Relaxed structures: CdMnSeTe

Films of CdMnSeTe with (11-20) faces were cut to different thicknesses. Each has the bulk's composition, and bare surfaces. Indices refer to the conventional cell of the ordered crystal (R3m). The in-plane lattice was held at the bulk's, and all atoms relaxed.

CdMnSeTe (R3m), spin-polarized, not the ground state, relaxed in PBEsol (GPAW):
{"group": "R3m", "cell": {"a": 4.355, "c": 21.07}, "sites": [["Cd", "3a", 0, 0, 0.9932], ["Mn", "3a", 0, 0, 0.508], ["Se", "3a", 0, 0, 0.8685], ["Te", "3a", 0, 0, 0.3804]]}

The (11-20) surface of CdMnSeTe (R3m), 4.4 Å film, spin-polarized, not the ground state, relaxed in PBEsol (GPAW):
8
Lattice="7.4596 -0.0031 0 -2.5393 7.1025 0 0 0 15.1807" pbc="T T F"
Te 5.94 1.027 6.078
Se 1.092 4.6 6.479
Cd -1.075 3.449 7.31
Mn 1.384 6.899 7.304
Mn 2.654 3.348 7.877
Cd -2.345 7 7.871
Se 2.361 1.049 8.701
Te 4.671 4.579 9.103

The (11-20) surface of CdMnSeTe (R3m), 6.5 Å film, spin-polarized, not the ground state, relaxed in PBEsol (GPAW):
12
Lattice="7.4596 -0.0031 0 -2.5393 7.1025 0 0 0 17.3614" pbc="T T F"
Te 6.165 0.793 6.17
Se 1.279 4.557 6.517
Cd -0.986 3.401 6.895
Mn 1.304 6.954 7.046
Cd 7.275 0.205 8.681
Se 2.385 1.06 8.681
Mn 2.143 3.641 8.681
Te 4.696 4.504 8.681
Mn 1.304 6.954 10.315
Cd -0.986 3.401 10.466
Se 1.279 4.557 10.845
Te 6.165 0.793 11.191

The (11-20) surface of CdMnSeTe (R3m), 8.7 Å film, spin-polarized, not the ground state, relaxed in PBEsol (GPAW):
16
Lattice="7.4596 -0.0031 0 -2.5393 7.1025 0 0 0 19.5421" pbc="T T F"
Te 6.117 0.835 6.026
Se 1.267 4.553 6.591
Cd -0.964 3.338 7.054
Mn 1.485 6.901 7.304
Cd -0.045 0.13 8.365
Mn 2.201 3.582 8.66
Se 2.42 1.03 8.766
Te 4.74 4.478 8.832
Te 6.01 0.926 10.71
Se 1.151 4.582 10.776
Mn 3.471 0.031 10.882
Cd -1.315 3.681 11.177
Mn 2.754 3.35 12.238
Cd -2.234 6.89 12.488
Se 2.536 1.002 12.951
Te 4.848 4.387 13.516
